Magnetic moments of Sr2MnSi2O8 (P4bm)

The starting structure is that of Sr2TiSi2O8 (P4bm), with Ti replaced by Mn.

Method
VASP relaxed the atoms and the lattice in PBE+U, with PBE PAW potentials (O, Si, Mn_pv, Sr_sv), a 520 eV cutoff, Gaussian smearing of 0.05 eV, U = 3.9 eV on Mn d and 3×3×5 k-points along the computed cell's own vectors. r2SCAN was run once at that geometry, with no U, from the same starting spins. The spins are collinear and spin–orbit coupling is left out, so no moment has an orbital part. An atom's moment is the part within a sphere round it, so the atoms' moments needn't add up to the cell's. In a test, such moments on V to Ni lay typically 0.2 to 0.4 μB from measured ordered moments. In a test, a search of spin orders like the one below ended with antiparallel spins for three in four known antiferromagnets, and with parallel ones for seven in eight ferromagnets.

Computing times, on virtual CPUs of a shared server
Method | k-points | Work | Runs | Total CPU time
PBE+U (VASP) | 3×3×5 | 1 cell of 26 atoms, relaxed | 3 | 40 min
r2SCAN (VASP) | 3×3×5 | 1 cell of 26 atoms, fixed geometry | 1 | 40 min
A total includes any relaxation, mostly from another method's geometry, and further runs for band edges, spin states, other properties or references, whose cells and meshes can differ.

The PBE+U formation energy is against the pure elements, each relaxed by the same method but with no U on Mn. It includes the fitted corrections of Wang et al. (2021) that the Materials Project uses: −0.687 eV for each O and −1.668 eV for each Mn. In a test on known compounds, such values lay typically 0.05 eV per atom from measured enthalpies, and over 0.18 in one case of ten. It doesn't show whether the crystal is stable against other compounds.

Structure
The crystal is tetragonal, P4bm (No. 100), with a = 8.412 Å, c = 5.082 Å. These and the sites are of the conventional cell, and the computed one has 26 atoms.

Element | Site | Position | Spin moment in PBE+U (μB) | Spin moment in r2SCAN (μB)
O | 2b | 0, 1/2, 0.6489 | 0.00 | 0.00
O | 4c | 0.1282, 0.3718, 0.2082 | 0.00 | 0.00
O | 8d | 0.0831, 0.2028, 0.6703 | −0.02 | 0.00
O | 2a | 0, 0, 0.2390 | 0.05 | 0.17
Si | 4c | 0.1307, 0.3693, 0.5234 | 0.01 | 0.01
Mn | 2a | 0, 0, 0.5793 | 2.90 | 2.67
Sr | 4c | 0.3273, 0.1727, 0.0022 | 0.00 | 0.00

Results
Net spin moment of the 26-atom cell: PBE+U gives 6.00 μB, r2SCAN gives 6.00 μB
Formation energy: PBE+U gives −2.973 eV/atom
Volume: PBE+U gives 13.83 Å³ per atom

In PBE+U the state given has parallel spins, and a gap at the computed k-points. Its spins started with sizes of 5 μB on Mn. The crystal was first relaxed from a start with parallel spins, and one other pattern of signs was then tried at that geometry. The first state is the one given. The other had antiparallel spins that cancel, and lay within 1 meV per atom of Mn of it, above or below. So small a difference leaves the true order open. The relaxation kept the symmetry of the atoms and their starting spins. Any distortions of under 0.02 Å were then averaged out.